Co21Ga2B6 (Fm-3m)

The starting structure is Materials Project mp-1194289.

VASP relaxed the atoms and the lattice in PBE, with PBE PAW potentials (B, Co, Ga_d), a 520 eV cutoff, Gaussian smearing of 0.1 eV and 5×5×5 k-points along the computed cell's own vectors. The spins are collinear and spin–orbit coupling is left out, so no moment has an orbital part. An atom's moment is the part within a sphere round it, so the atoms' moments needn't add up to the cell's. In a test, such moments on V to Ni lay typically 0.2 to 0.4 μB from measured ordered moments.

Computing times, on virtual CPUs of a shared server
Method | k-points | Work | Runs | Total CPU time
PBE (VASP) | 5×5×5 | 1 cell of 29 atoms, relaxed | 2 | 54 min
A total includes any relaxation, mostly from another method's geometry, and further runs for band edges, spin states, other properties or references, whose cells and meshes can differ.

The PBE formation energy is against the pure elements, each relaxed by the same method, and has no fitted corrections. In a test on known compounds, such values lay typically 0.05 eV per atom from measured enthalpies, and over 0.18 in one case of ten. It doesn't show whether the crystal is stable against other compounds.

The crystal is cubic, Fm-3m (No. 225), with a = 10.451 Å. These and the sites are of the conventional cell, and the computed one has 29 atoms.

Element | Site | Position | Spin moment in PBE (μB)
B | 24e | 0, 0, 0.2774 | −0.07
Co | 4a | 0, 0, 0 | 1.67
Co | 32f | 0.1178, 0.1178, 0.3822 | 0.62
Co | 48h | 0, 0.1682, 0.1682 | 1.27
Ga | 8c | 1/4, 1/4, 1/4 | −0.06

Net spin moment of the 29-atom cell: PBE gives 20.98 μB
Formation energy: PBE gives −0.200 eV/atom
Volume: PBE gives 9.84 Å³ per atom

In PBE the state given has parallel spins, and no gap or one of under 0.1 eV. Its spins started with sizes of 2.5 μB on Co. The crystal was relaxed from a start with parallel spins. No other order was tried, so the true one is left open. The relaxation kept the symmetry of the atoms and their starting spins. Any distortions of under 0.02 Å were then averaged out.